Relaxed structures: SnTiMoTe6

In SnTiMoTe6, every Mo atom was replaced by W or Re. Each began in the structure of SnTiMoTe6, and the atoms and the lattice relaxed within its symmetry.

SnTiMoTe6 (Cm), unstable to distortion according to a learned potential, relaxed in PBE (VASP):
{"group": "Cm", "cell": {"a": 15.33, "b": 3.737, "c": 9.477, "beta": 106.19}, "sites": [["Mo", "2a", 0.1405, 0.5, 0.3041], ["Sn", "2a", 0.3401, 0, 0.666], ["Te", "2a", 0.0102, 0, 0.3155], ["Te", "2a", 0.1525, 0.5, 0.0207], ["Te", "2a", 0.1769, 0.5, 0.6048], ["Te", "2a", 0.2805, 0, 0.341], ["Te", "2a", 0.3811, 0, 0.9905], ["Te", "2a", 0.4955, 0.5, 0.7241], ["Ti", "2a", 0.0226, 0, 0.0334]]}
